Monoclinic W3MoS4TeSe3 from first principles

W3MoS4TeSe3 was built from W3MoS4Se4 (Pm; itself made from WS2 by substitution) by replacing 25% of the Se by Te in an ordered pattern.

Method
VASP relaxed the cell in r2SCAN+D3(BJ), with PBE PAW potentials (S, Se, Mo_sv, Te, W_sv), a 450 eV cutoff, Gaussian smearing of 0.02 eV. That geometry also served for G0W0@PBE (VASP).

Computing times, on virtual CPUs of a shared Intel Xeon server
Method | k-points | One run
r2SCAN+D3(BJ) (VASP) | 5×8×2 | not given
r2SCAN+D3(BJ) (GPAW) | 5×8×2 | 6.9 min on 8 CPUs
HSE06@PBE (GPAW) | 3×5×1 | 2.4 min on 2 CPUs
G0W0@PBE (VASP) | 2×4×1 | not given
One run is the wall time to compute the 12-atom cell from scratch, at fixed geometry with those k-points, plus any analysis of its bands, orbitals and charges, which differs between methods.

The G0W0@PBE k-mesh misses a band edge, which was reached by a step of 0.22 eV along the r2SCAN+D3(BJ) bands. Spin-orbit coupling is left out of the properties listed below, though the crystal holds Te and W. The formation energy's elemental references include the S8 molecule.

Structure
The crystal is monoclinic, Pm (No. 6), with a = 5.639 Å, b = 3.260 Å, c = 12.917 Å, β = 90.6°. Its sites are S 1a (0.668, 0, 0.6206), 1b (0.825, 1/2, 0.1370), 1b (0.830, 1/2, 0.3747), 1b (0.170, 1/2, 0.6184); Te 1a (0.676, 0, 0.8860); Se 1a (0.325, 0, 0.1265), 1b (0.175, 1/2, 0.8676), 1a (0.332, 0, 0.3848); Mo 1b (0.156, 1/2, 0.2557); W 1a (0.666, 0, 0.2556), 1b (0.841, 1/2, 0.7362), 1a (0.336, 0, 0.7367).

Properties
Property | Method and value
Band gap (eV) | r2SCAN+D3(BJ) gives 0.74, G0W0@PBE gives 1.09
Formation energy (eV/atom) | r2SCAN+D3(BJ) gives −0.738
Volume per atom (Å³) | r2SCAN+D3(BJ) gives 19.79
Harmonic-mean hole mass (m_e) | r2SCAN+D3(BJ) gives 0.86

In r2SCAN+D3(BJ) the gap is indirect; the valence edge is mainly W d and S p; the conduction edge is mainly Mo d and W d.

Stability
At 0 K, the machine-learned potential MACE-MPA-0+D3(BJ) finds no imaginary vibration in a supercell of 24 atoms. Its r2SCAN+D3(BJ) energy of mixing from W3MoS4Se4 and W3MoS4Te4 in the Pm structure is +9 meV/atom.